Relaxed structures: Ta2Se3Te

In Ta2Se3Te, one Se atom in 18 (site 2 of 6) was replaced by As or Bi. All runs used one cell of 36 atoms, in which the atoms and the lattice relaxed.

As substituting for Se (site 2 of 6) in Ta2Se3Te (P3m1), 1 in 18, relaxed in PBE+D3(BJ) (VASP):
{"group": "P31m", "cell": {"a": 6.042, "c": 24.952}, "sites": [["As", "1a", 0, 0, 0.9224], ["Se", "1a", 0, 0, 0.1802], ["Se", "1a", 0, 0, 0.5737], ["Se", "2b", "1/3", "2/3", 0.1805], ["Se", "2b", "1/3", "2/3", 0.5737], ["Se", "2b", "1/3", "2/3", 0.9239], ["Se", "3c", 0, 0.6667, 0.4415], ["Se", "3c", 0, 0.6672, 0.6847], ["Se", "3c", 0, 0.6687, 0.8172], ["Ta", "3c", 0, 0.3281, 0.988], ["Ta", "3c", 0, 0.3334, 0.5075], ["Ta", "3c", 0, 0.3334, 0.2453], ["Ta", "3c", 0, 0.3342, 0.7508], ["Te", "1a", 0, 0, 0.322], ["Te", "2b", "1/3", "2/3", 0.3221], ["Te", "3c", 0, 0.6643, 0.0654]]}

Bi substituting for Se (site 2 of 6) in Ta2Se3Te (P3m1), 1 in 18, relaxed in PBE+D3(BJ) (VASP):
{"group": "P31m", "cell": {"a": 6.031, "c": 25.247}, "sites": [["Bi", "1a", 0, 0, 0.9122], ["Se", "1a", 0, 0, 0.1828], ["Se", "1a", 0, 0, 0.5719], ["Se", "2b", "1/3", "2/3", 0.1826], ["Se", "2b", "1/3", "2/3", 0.5719], ["Se", "2b", "1/3", "2/3", 0.9275], ["Se", "3c", 0, 0.6657, 0.8126], ["Se", "3c", 0, 0.6666, 0.6816], ["Se", "3c", 0, 0.6666, 0.441], ["Ta", "3c", 0, 0.3324, 0.747], ["Ta", "3c", 0, 0.3332, 0.5064], ["Ta", "3c", 0, 0.334, 0.2471], ["Ta", "3c", 0, 0.3431, 0.9943], ["Te", "1a", 0, 0, 0.3228], ["Te", "2b", "1/3", "2/3", 0.323], ["Te", "3c", 0, 0.6692, 0.0701]]}
